Relaxed structures: Ge2Si4C

In Ge2Si4C, one Si atom in 16 (site 1 of 8) was replaced by Mg or Co. All runs used one cell of 28 atoms, in which the atoms and the lattice relaxed.

Mg substituting for Si (site 1 of 8) in Ge2Si4C (Cm), 1 in 16, relaxed in LDA:
28
Lattice="-6.1569 1.7529 0.0082 0.0058 7.0319 0.0052 1.1296 -3.523 -11.1547" pbc="T T T"
Ge -1.017 0.012 -10.767
Si -3.419 3.511 -10.819
Ge -1.043 3.477 -10.826
Si -3.427 -0.008 -10.72
Si -4 5.228 -9.398
Si -3.866 1.792 -9.347
Si 0.086 0.023 -8.692
Si -0.023 3.493 -8.714
Si -2.972 5.273 -7.34
Si -2.853 1.735 -7.246
Si -0.493 1.742 -7.166
Mg -0.524 -1.75 -6.931
Ge -3.762 -0.037 -5.965
Ge -3.78 3.529 -6.027
C 0.464 1.738 -5.508
C -5.521 7.037 -5.185
Ge 0.126 0.001 -4.382
Ge 0.093 3.512 -4.41
Ge -2.266 -0.001 -4.085
Ge -2.333 3.506 -4.105
Si -2.779 5.268 -2.662
Si -2.745 1.752 -2.624
Si -5.051 1.788 -2.152
Si -5.077 5.237 -2.169
C -5.546 7.018 -1.3
C -5.512 3.521 -1.22
Si -1.234 1.763 -0.861
Si -1.259 5.258 -0.933

Co substituting for Si (site 1 of 8) in Ge2Si4C (Cm), 1 in 16, relaxed in LDA:
28
Lattice="-6.0676 1.7627 -0.0461 0.0037 7.0642 0.0018 1.0174 -3.5345 -10.8586" pbc="T T T"
Si -3.485 -0.014 -10.55
Si -3.571 3.536 -10.476
Ge -1.101 -0.028 -10.397
Ge -1.153 3.552 -10.393
Si -4.037 1.711 -9.13
Si -4.058 5.344 -9.131
Si -0.157 -0.249 -8.222
Si -0.174 3.772 -8.229
Si -2.656 5.288 -7.293
Si -2.852 1.768 -7.136
Si -0.52 1.767 -7.047
Co -0.547 -1.778 -6.747
Ge -3.699 3.599 -5.967
Ge -3.606 -0.07 -5.938
C 0.448 1.784 -5.418
C -5.44 7.046 -5.366
Ge 0.135 -0.007 -4.417
Ge 0.048 3.541 -4.415
Ge -2.229 -0.024 -3.996
Ge -2.335 3.551 -4.009
Si -2.74 1.754 -2.609
Si -2.756 5.306 -2.556
Si -5.027 1.759 -2.188
Si -5.06 5.301 -2.194
C -5.49 3.524 -1.329
C -5.516 7.066 -1.295
Si -1.273 1.759 -0.842
Si -1.288 5.304 -0.775
